Computed properties of CsLiTeBrCl5 (P1)

CsLiTeBrCl5 was modelled from CsLiTeCl6 (P312) by replacing 16.7% of the Cl by Br in an ordered pattern.

How was it computed?
r2SCAN: meta-GGA DFT (our DFT code), gave the structure
G0W0@HSE06: many-body GW (VASP), at the r2SCAN geometry

Computing times, on virtual CPUs of a shared AMD EPYC server
Method | k-points | One run
r2SCAN (our DFT code) | 4×4×3 | 84 s on 1 CPU
LAK (VASP) | 4×4×3 | not given
TASK (VASP) | 4×4×3 | not given
HSE06 (VASP) | 2×2×2 | not given
G0W0@HSE06 (VASP) | 2×2×2 | not given
evGW0@PBEsol (VASP) | 2×2×2 | not given
G0W0+BSE (VASP) | 4×4×3 | not given
One run is the wall time to compute the 9-atom cell from scratch, at fixed geometry with those k-points, plus any analysis of its bands, orbitals and charges, which differs between methods. The time of a method with +BSE in its name includes its semilocal bands and screening, but not the run whose gap it borrows.

The G0W0@HSE06 gap is rough, as its basis and k-mesh aren't fully converged. Spin-orbit coupling is left out of the properties listed below, though the crystal holds Te. The formation energy's elemental references include the Br2 molecule.

Where are the atoms?
The crystal is triclinic, P1 (No. 1), with a = 6.570 Å, b = 6.756 Å, c = 7.928 Å, α = 87.8°, β = 84.6°, γ = 61.5°. Its sites are Li (0.323, 0.338, 0.489); Br (0.616, 0.991, 0.717); Cl (0.338, 0.627, 0.679), (0.966, 0.361, 0.670), (0.639, 0.383, 0.306), (0.393, 0.998, 0.318), (0.015, 0.633, 0.312); Te (0.661, 0.667, 0.501); Cs (0.050, 0.003, 0.009).

What does the calculation predict?
Method | Band gap (eV) | Formation energy (eV/atom) | Volume per atom (Å³) | Mean static permittivity
r2SCAN | 3.21 | −1.366 | 34.22 | 9.0
G0W0@HSE06 | 5.12 | n/a | n/a | n/a

In r2SCAN the gap is indirect; the valence edge is mainly Cl p and Br p; the conduction edge is mainly Te p and Cl p. The self-consistent evGW0@PBEsol in the program VASP gives a band gap of 5.05 eV. LDA in the program VASP disagrees on the volume per atom, giving 30.74 Å³. TASK in the program GPAW has no result, as it didn't converge within the allowed steps. Excitons were added by the Bethe-Salpeter equation (G0W0+BSE, in VASP), on PBEsol bands moved rigidly to the gap of G0W0@HSE06. In tests, such excitons' binding energies lay up to 35% above those of published calculations. The ions are held still. In a polar crystal their screening weakens the real binding, at times severalfold if it is well under 1 eV. The equation's k-mesh and limited bands can put its refractive index 5% off, or 10% near the absorption edge. Too narrow a borrowed gap puts the excitons too low by as much, and an index too high. In G0W0+BSE, the lowest direct exciton's binding energy is 1.42 eV, the lowest bright exciton's energy is 3.94 eV and the mean refractive index at 589 nm is 1.90. The binding energy counts from the smallest direct gap, and that exciton is dark or weak.

What is known of its stability?
At 0 K, r2SCAN finds no imaginary vibration at the zone centre.